Computed properties of NiPt3O4 (Fmmm)

NiPt3O4 was derived from PdO (P42/mmc) by replacing 75% of the Pd by Pt in an ordered pattern, then replacing Pd by Ni.

How was it computed?
r2SCAN: meta-GGA DFT (VASP), gave the structure
PBEsol: plane-wave DFT (VASP), relaxed for itself
PET-OMat-S: machine-learned potential, relaxed for itself

Computing times, on virtual CPUs of a shared Intel Xeon server
Method | k-points | One run
r2SCAN (VASP) | 8×8×8 | 2.5 min on 6 CPUs
PBEsol (VASP) | 8×8×8 | 2.7 min on 1 CPU
rSCAN (VASP) | 8×8×8 | 3.7 min on 4 CPUs
PET-OMat-S | n/a | under 1 s on 1 CPU
One run is the wall time to compute the 8-atom cell from scratch, at fixed geometry with those k-points, plus any analysis of its bands, orbitals and charges, which differs between methods.

The properties listed below are for a state with no moment on Ni. The density of states is a broadened average over interpolated bands, and can be 20% or more from the value at the Fermi level itself.

Where are the atoms?
data_NiPt3O4
_symmetry_space_group_name_H-M 'Fmmm'
_symmetry_Int_Tables_number 69
_cell_length_a 5.908
_cell_length_b 6.252
_cell_length_c 10.522
_cell_angle_alpha 90
_cell_angle_beta 90
_cell_angle_gamma 90
loop_
_atom_site_label
_atom_site_fract_x
_atom_site_fract_y
_atom_site_fract_z
O1 0.261 0 0.1236
Ni1 0 0 0.5
Pt1 0 0 0
Pt2 0.25 0.25 0.25

What does the calculation predict?
Formation energy (eV/atom): PBEsol gives −0.476
Volume per atom (Å³): r2SCAN gives 12.14, PBEsol gives 11.92, PET-OMat-S gives 12.67
Bulk modulus (GPa): PET-OMat-S gives 165
Density of states at E_F (states/eV per atom): r2SCAN gives 0.29, PBEsol gives 0.36
Highest phonon at Γ (cm⁻¹): PET-OMat-S gives 629

It has no band gap in r2SCAN, and the states at the Fermi level are mainly Pt d and Ni d.

What is known of its stability?
At 0 K, local-orbital PBEsol in the program SIESTA finds no imaginary vibration at the zone centre.